Relaxed structures: Y4ZnSe3

One point defect at a time was put into Y4ZnSe3: Zn vacancy; Se interstitial. The perfect cell has 32 atoms. Its lattice was held, and the atoms relaxed.

A neutral Zn vacancy in Y4ZnSe3 (Pm-3m), 32-atom cell, relaxed in r2SCAN (VASP):
{"group": "Im-3m", "cell": {"a": 11.577}, "sites": [["Se", "24h", 0, 0.2477, 0.2477], ["Y", "8c", 0.25, 0.25, 0.25], ["Y", "12d", 0, 0.25, 0.5], ["Y", "12e", 0, 0, 0.2576], ["Zn", "6b", 0, 0, 0.5]]}

A neutral Zn vacancy in Y4ZnSe3 (Pm-3m), 32-atom cell, relaxed in PBEsol (VASP):
{"group": "Im-3m", "cell": {"a": 11.434}, "sites": [["Se", "24h", 0, 0.2483, 0.2483], ["Y", "8c", 0.25, 0.25, 0.25], ["Y", "12d", 0, 0.25, 0.5], ["Y", "12e", 0, 0, 0.2546], ["Zn", "6b", 0, 0, 0.5]]}

A neutral Se interstitial in Y4ZnSe3 (Pm-3m), 32-atom cell, relaxed in r2SCAN (VASP):
{"group": "R3m", "cell": {"a": 16.373, "c": 10.026}, "sites": [["Se", "3a", 0, 0, 0.5181], ["Se", "9b", 0.0871, 0.1743, 0.1727], ["Se", "9b", 0.1678, 0.0839, 0.8401], ["Se", "18c", 0.0016, 0.2493, 0.5091], ["Y", "3a", 0, 0, 0.9967], ["Y", "9b", 0.0839, 0.1679, 0.679], ["Y", "9b", 0.1671, 0.3342, 0.3398], ["Y", "9b", 0.1853, 0.0926, 0.3363], ["Y", "18c", 0.0822, 0.4155, 0.6747], ["Zn", "3a", 0, 0, 0.2676], ["Zn", "9b", 0.0044, 0.5022, 0.5036]]}

A neutral Se interstitial in Y4ZnSe3 (Pm-3m), 32-atom cell, relaxed in PBEsol (VASP):
{"group": "R3m", "cell": {"a": 16.17, "c": 9.902}, "sites": [["Se", "3a", 0, 0, 0.5136], ["Se", "9b", 0.0854, 0.1708, 0.1714], ["Se", "9b", 0.1703, 0.0852, 0.8386], ["Se", "18c", 0.0017, 0.2509, 0.5106], ["Y", "3a", 0, 0, 0.9835], ["Y", "9b", 0.0006, 0.5003, 0.0062], ["Y", "9b", 0.0829, 0.1658, 0.6767], ["Y", "9b", 0.1832, 0.0916, 0.3436], ["Y", "18c", 0.083, 0.4156, 0.6759], ["Zn", "3a", 0, 0, 0.257], ["Zn", "9b", 0.0045, 0.5023, 0.5059]]}
